Relaxed structures: Mo9NiSi6

One point defect at a time was put into Mo9NiSi6: Si vacancy (next to 8 Mo and 2 Si); Ni-on-Mo antisite (6-fold site); Mo vacancy (15-fold site). The perfect cell has 32 atoms. Its lattice was held, and the atoms relaxed.

Mo9NiSi6 (C2), relaxed in r2SCAN+rVV10:
{"group": "C2", "cell": {"a": 10.704, "b": 9.524, "c": 4.886, "beta": 117.16}, "sites": [["Mo", "2a", 0, 0.9998, 0], ["Mo", "4c", 0.0781, 0.7245, 0.8295], ["Mo", "4c", 0.0781, 0.2755, 0.3266], ["Mo", "4c", 0.2245, 0.5781, 0.4759], ["Mo", "4c", 0.2245, 0.4219, 0.9731], ["Ni", "2b", 0, 0.0002, 0.5], ["Si", "2a", 0, 0.5, 0], ["Si", "2b", 0, 0.5, 0.5], ["Si", "4c", 0.1603, 0.1603, 0.8878], ["Si", "4c", 0.1604, 0.8397, 0.4331]]}

A neutral Si vacancy (next to 8 Mo and 2 Si) in Mo9NiSi6 (C2), 32-atom cell, relaxed in r2SCAN:
{"group": "C2", "cell": {"a": 10.724, "b": 9.54, "c": 9.795, "beta": 117.18}, "sites": [["Mo", "2a", 0, 0.9994, 0], ["Mo", "2b", 0, 0.0014, 0.5], ["Mo", "4c", 0.0766, 0.2761, 0.1587], ["Mo", "4c", 0.0778, 0.7239, 0.918], ["Mo", "4c", 0.0782, 0.7245, 0.416], ["Mo", "4c", 0.0792, 0.2757, 0.6634], ["Mo", "4c", 0.2232, 0.5785, 0.2351], ["Mo", "4c", 0.2236, 0.4223, 0.4855], ["Mo", "4c", 0.2238, 0.5787, 0.7379], ["Mo", "4c", 0.2241, 0.4207, 0.9884], ["Ni", "4c", 0, 0.9991, 0.25], ["Si", "2b", 0, 0.4999, 0.5], ["Si", "4c", 0.0003, 0.5001, 0.7598], ["Si", "4c", 0.1599, 0.8398, 0.2157], ["Si", "4c", 0.16, 0.1604, 0.4408], ["Si", "4c", 0.1606, 0.1595, 0.9434], ["Si", "4c", 0.161, 0.8403, 0.7197]]}

A neutral Si vacancy (next to 8 Mo and 2 Si) in Mo9NiSi6 (C2), 32-atom cell, relaxed in PBEsol:
{"group": "C2", "cell": {"a": 10.683, "b": 9.505, "c": 9.749, "beta": 117.15}, "sites": [["Mo", "2a", 0, 0.9995, 0], ["Mo", "2b", 0, 0.0013, 0.5], ["Mo", "4c", 0.0769, 0.2761, 0.1588], ["Mo", "4c", 0.0777, 0.7238, 0.9181], ["Mo", "4c", 0.0781, 0.7244, 0.4156], ["Mo", "4c", 0.0788, 0.2758, 0.6635], ["Mo", "4c", 0.2232, 0.5782, 0.2347], ["Mo", "4c", 0.2236, 0.5785, 0.7379], ["Mo", "4c", 0.2237, 0.4224, 0.4855], ["Mo", "4c", 0.2238, 0.4211, 0.9886], ["Ni", "4c", 0.0001, 0.9991, 0.25], ["Si", "2b", 0, 0.4999, 0.5], ["Si", "4c", 0.0001, 0.5001, 0.7611], ["Si", "4c", 0.1604, 0.1608, 0.4414], ["Si", "4c", 0.1604, 0.8393, 0.2154], ["Si", "4c", 0.1609, 0.1601, 0.9443], ["Si", "4c", 0.1611, 0.8398, 0.7193]]}

A neutral Si vacancy (next to 8 Mo and 2 Si) in Mo9NiSi6 (C2), 32-atom cell, relaxed in r2SCAN+rVV10:
{"group": "C2", "cell": {"a": 10.705, "b": 9.524, "c": 9.772, "beta": 117.16}, "sites": [["Mo", "2a", 0, 0.9992, 0], ["Mo", "2b", 0, 0.0015, 0.5], ["Mo", "4c", 0.0767, 0.2764, 0.1587], ["Mo", "4c", 0.0778, 0.7237, 0.9181], ["Mo", "4c", 0.0783, 0.7244, 0.416], ["Mo", "4c", 0.0793, 0.2757, 0.6633], ["Mo", "4c", 0.2229, 0.5784, 0.2348], ["Mo", "4c", 0.2236, 0.4222, 0.4854], ["Mo", "4c", 0.2238, 0.5787, 0.7379], ["Mo", "4c", 0.2238, 0.4207, 0.9884], ["Ni", "4c", 0.0002, 0.9993, 0.7501], ["Si", "2b", 0, 0.4999, 0.5], ["Si", "4c", 0.0003, 0.5001, 0.76], ["Si", "4c", 0.16, 0.8397, 0.2158], ["Si", "4c", 0.16, 0.1605, 0.4408], ["Si", "4c", 0.1606, 0.1596, 0.9436], ["Si", "4c", 0.1609, 0.8402, 0.7196]]}

A neutral Ni-on-Mo antisite (6-fold site) in Mo9NiSi6 (C2), 32-atom cell, relaxed in r2SCAN:
32
Lattice="4.7701 -4.7701 2.4488 -4.7701 -4.7701 2.4488 0 0.0001 -9.795" pbc="T T T"
Si -1.431 -1.446 -8.59
Si 1.496 -1.511 -6.256
Mo 0.818 -6.888 -6.091
Mo -2.112 -5.582 -6.145
Mo 2.13 -3.981 -6.129
Si -3.302 -3.315 -6.128
Mo -0.775 -2.611 -6.124
Si -0.001 -4.748 -4.896
Si 3.232 -3.246 -3.799
Mo -0.785 -6.889 -3.682
Mo 2.157 -5.537 -3.661
Mo -2.169 -4.027 -3.682
Mo 0.737 -2.604 -3.662
Ni -0.004 -9.523 -2.508
Si -0.003 -4.77 -2.449
Mo 4.756 -4.77 -2.449
Ni -0.004 -0.017 -2.39
Mo 0.737 -6.936 -1.235
Mo -2.169 -5.513 -1.215
Mo 2.157 -4.003 -1.237
Mo -0.785 -2.651 -1.215
Si 3.232 -6.294 -1.098
Si -0.001 -4.792 -0.002
Mo -0.775 -6.929 1.227
Si -3.302 -6.225 1.231
Mo 2.13 -5.559 1.231
Mo -2.112 -3.958 1.248
Mo 0.818 -2.652 1.193
Si 1.496 -8.029 1.358
Ni -4.744 -4.77 2.449
Si 0.008 -4.77 2.449
Si -1.431 -8.094 3.693

A neutral Ni-on-Mo antisite (6-fold site) in Mo9NiSi6 (C2), 32-atom cell, relaxed in PBEsol:
32
Lattice="4.7527 -4.7528 2.4375 -4.7527 -4.7528 2.4375 0 0.0003 -9.7495" pbc="T T T"
Si -1.43 -1.446 -8.553
Si 1.493 -1.508 -6.223
Mo 0.813 -6.864 -6.064
Mo -2.106 -5.56 -6.115
Mo 2.123 -3.969 -6.1
Si -3.283 -3.296 -6.102
Mo -0.771 -2.6 -6.094
Si -0.001 -4.732 -4.872
Si 3.216 -3.232 -3.774
Mo -0.781 -6.866 -3.664
Mo -2.161 -4.012 -3.664
Mo 2.149 -5.517 -3.644
Mo 0.733 -2.593 -3.647
Ni -0.006 -9.485 -2.495
Si -0.002 -4.753 -2.437
Mo 4.74 -4.753 -2.437
Ni -0.006 -0.02 -2.379
Mo 0.733 -6.912 -1.228
Mo -2.161 -5.493 -1.21
Mo 2.149 -3.988 -1.231
Mo -0.781 -2.64 -1.211
Si 3.216 -6.273 -1.1
Si -0.001 -4.774 -0.002
Mo -0.771 -6.905 1.22
Si -3.283 -6.21 1.228
Mo 2.123 -5.536 1.225
Mo -2.106 -3.946 1.24
Mo 0.813 -2.641 1.189
Si 1.493 -7.997 1.348
Ni -4.724 -4.753 2.438
Si 0.006 -4.753 2.438
Si -1.43 -8.059 3.678

A neutral Ni-on-Mo antisite (6-fold site) in Mo9NiSi6 (C2), 32-atom cell, relaxed in r2SCAN+rVV10:
32
Lattice="4.7622 -4.7622 2.4431 -4.7622 -4.7622 2.4431 0 0.0001 -9.7721" pbc="T T T"
Si -1.429 -1.444 -8.57
Si 1.494 -1.509 -6.239
Mo 0.816 -6.877 -6.077
Mo -2.109 -5.572 -6.131
Mo 2.127 -3.975 -6.114
Si -3.296 -3.309 -6.113
Mo -0.774 -2.607 -6.11
Si -0.001 -4.741 -4.884
Si 3.227 -3.241 -3.789
Mo -0.783 -6.878 -3.674
Mo 2.153 -5.529 -3.652
Mo -2.165 -4.02 -3.673
Mo 0.736 -2.6 -3.654
Ni -0.005 -9.509 -2.502
Si -0.002 -4.762 -2.443
Mo 4.748 -4.762 -2.443
Ni -0.005 -0.016 -2.384
Mo 0.736 -6.924 -1.232
Mo -2.165 -5.504 -1.213
Mo 2.153 -3.996 -1.234
Mo -0.783 -2.647 -1.212
Si 3.227 -6.284 -1.097
Si -0.001 -4.784 -0.002
Mo -0.774 -6.917 1.224
Si -3.296 -6.215 1.227
Mo 2.127 -5.549 1.229
Mo -2.109 -3.952 1.245
Mo 0.816 -2.647 1.191
Si 1.494 -8.015 1.353
Ni -4.736 -4.762 2.443
Si 0.008 -4.762 2.443
Si -1.429 -8.08 3.684

A neutral Mo vacancy (15-fold site) in Mo9NiSi6 (C2), 32-atom cell, relaxed in r2SCAN:
31
Lattice="4.7701 -4.7701 2.4488 -4.7701 -4.7701 2.4488 0 0.0001 -9.795" pbc="T T T"
Si -1.552 -1.575 -8.537
Ni 0.056 -0.062 -7.346
Mo 0.686 -6.926 -6.096
Mo -2.133 -5.54 -6.081
Mo 2.137 -4.033 -6.123
Mo -0.741 -2.637 -6.138
Si -3.242 -3.264 -6.022
Mo -0.044 -9.486 -4.897
Si 0.006 -4.776 -4.909
Si -3.234 -6.303 -3.753
Si 3.231 -3.256 -3.774
Mo -0.766 -6.915 -3.655
Mo 2.141 -5.543 -3.694
Mo -2.115 -3.996 -3.661
Mo 0.735 -2.602 -3.664
Si 0.029 -4.771 -2.449
Mo 4.738 -4.781 -2.439
Mo -2.107 -5.519 -1.323
Mo 0.747 -6.91 -1.204
Mo 2.109 -4.026 -1.221
Si -3.219 -3.251 -1.164
Mo -0.703 -2.628 -1.226
Si 3.24 -6.27 -1.069
Ni -4.565 -4.755 0.012
Si -0.106 -4.75 0.023
Si 3.211 -3.273 1.07
Mo -0.762 -6.902 1.214
Si -3.157 -6.166 1.195
Mo 0.728 -2.643 1.209
Mo 2.111 -5.533 1.252
Si -0.089 -4.753 2.434

A neutral Mo vacancy (15-fold site) in Mo9NiSi6 (C2), 32-atom cell, relaxed in PBEsol:
31
Lattice="4.7527 -4.7528 2.4375 -4.7527 -4.7528 2.4375 0 0.0003 -9.7495" pbc="T T T"
Si -1.562 -1.606 -8.495
Mo 4.69 -4.718 -7.306
Ni 0.062 -0.071 -7.311
Mo 0.681 -6.899 -6.071
Mo -2.128 -5.52 -6.053
Mo 2.132 -4.029 -6.095
Mo -0.738 -2.624 -6.101
Si -3.228 -3.252 -6.017
Si 0.005 -4.757 -4.885
Si 3.218 -3.238 -3.758
Si -3.215 -6.286 -3.724
Mo 2.137 -5.519 -3.672
Mo -0.76 -6.892 -3.641
Mo -2.111 -3.978 -3.646
Mo 0.734 -2.59 -3.649
Si 0.025 -4.754 -2.44
Mo 4.725 -4.752 -2.428
Mo -2.105 -5.499 -1.313
Mo 0.746 -6.884 -1.199
Mo 2.098 -4.002 -1.218
Mo -0.691 -2.608 -1.227
Si 3.226 -6.242 -1.073
Si -3.193 -3.234 -1.142
Ni -4.557 -4.748 0.015
Si -0.112 -4.725 0.023
Si 3.2 -3.259 1.064
Mo -0.749 -6.882 1.205
Si -3.131 -6.133 1.195
Mo 2.102 -5.508 1.242
Mo 0.729 -2.626 1.206
Si -0.092 -4.731 2.422

A neutral Mo vacancy (15-fold site) in Mo9NiSi6 (C2), 32-atom cell, relaxed in r2SCAN+rVV10:
31
Lattice="4.7622 -4.7622 2.4431 -4.7622 -4.7622 2.4431 0 0.0001 -9.7721" pbc="T T T"
Si -1.553 -1.583 -8.517
Ni 0.051 -0.062 -7.329
Mo 0.687 -6.917 -6.083
Mo -2.13 -5.53 -6.069
Mo 2.134 -4.029 -6.109
Mo -0.739 -2.632 -6.122
Si -3.236 -3.259 -6.012
Mo -0.045 -9.475 -4.884
Si 0.006 -4.768 -4.897
Si 3.226 -3.249 -3.766
Si -3.227 -6.294 -3.745
Mo 2.138 -5.533 -3.684
Mo -2.112 -3.989 -3.653
Mo 0.736 -2.598 -3.656
Mo -0.764 -6.904 -3.647
Si 0.028 -4.763 -2.444
Mo 4.734 -4.77 -2.434
Mo -2.105 -5.509 -1.318
Mo 0.747 -6.898 -1.2
Mo 2.105 -4.016 -1.219
Si -3.21 -3.246 -1.151
Mo -0.7 -2.621 -1.226
Si 3.235 -6.258 -1.071
Ni -4.569 -4.749 0.013
Si -0.107 -4.74 0.023
Si 3.206 -3.266 1.071
Mo -0.758 -6.892 1.21
Si -3.148 -6.151 1.19
Mo 2.108 -5.524 1.247
Mo 0.728 -2.638 1.207
Si -0.089 -4.745 2.428
